MgLuNS (P4/mmm)

MgLuNS was derived from MgScNO (P4/mmm) by replacing O by S, then replacing Sc by Lu.

Method
r2SCAN: meta-GGA DFT (our DFT code), gave the structure
HSE06: hybrid DFT (our DFT code), at the r2SCAN geometry
PBEsol: plane-wave DFT (VASP), relaxed for itself
PET-OMat-S+D3(BJ): machine-learned potential, relaxed for itself

Computing times, on virtual CPUs of a shared AMD EPYC server
Method | k-points | One run
r2SCAN (our DFT code) | 8×8×5 | 21 s on 1 CPU
PBEsol (VASP) | 8×8×5 | not given
LAK (VASP) | 8×8×5 | not given
TASK (VASP) | 8×8×5 | not given
r2SCANh (VASP) | 5×5×3 | not given
HSE06 (our DFT code) | 5×5×3 | 21 s on 1 CPU
PET-OMat-S+D3(BJ) | n/a | under 1 s on 1 CPU
One run is the wall time to compute the 4-atom cell from scratch, at fixed geometry with those k-points, plus any analysis of its bands, orbitals and charges, which differs between methods.

A machine-learned potential finds that this structure, once disturbed, distorts and gains at least 75 meV per atom. The formation energy's elemental references include the S8 molecule.

Structure
The crystal is tetragonal (P4/mmm). Its primitive cell in POSCAR format:
MgLuNS
1.0
3.4256 0 0
0 3.4256 0
0 0 5.2913
N S Mg Lu
1 1 1 1
Direct
0 0 0.5
0.5 0.5 0
0 0 0
0.5 0.5 0.5

Lu has 4 N at 2.42 and 2 S at 2.65 Å; Mg has 4 S at 2.42 Å.

Properties
Property | r2SCAN | HSE06 | PBEsol | PET-OMat-S+D3(BJ)
Band gap (eV) | 1.08 | 1.75 | 0.57 | n/a
Formation energy (eV/atom) | −1.601 | n/a | −1.443 | −1.575
Volume per atom (Å³) | 15.52 | n/a | 15.29 | 15.21
Bulk modulus (GPa) | n/a | n/a | 119 | 124
Harmonic-mean electron mass (m_e) | 0.312 | n/a | 0.285 | n/a
Harmonic-mean hole mass (m_e) | 0.34 | n/a | 0.29 | n/a

In r2SCAN the gap is indirect; the valence edge is mainly N p; the conduction edge is mainly Lu d.

Stability
At 0 K, r2SCAN finds it unstable, with imaginary vibration at the zone centre (down to 231i cm⁻¹).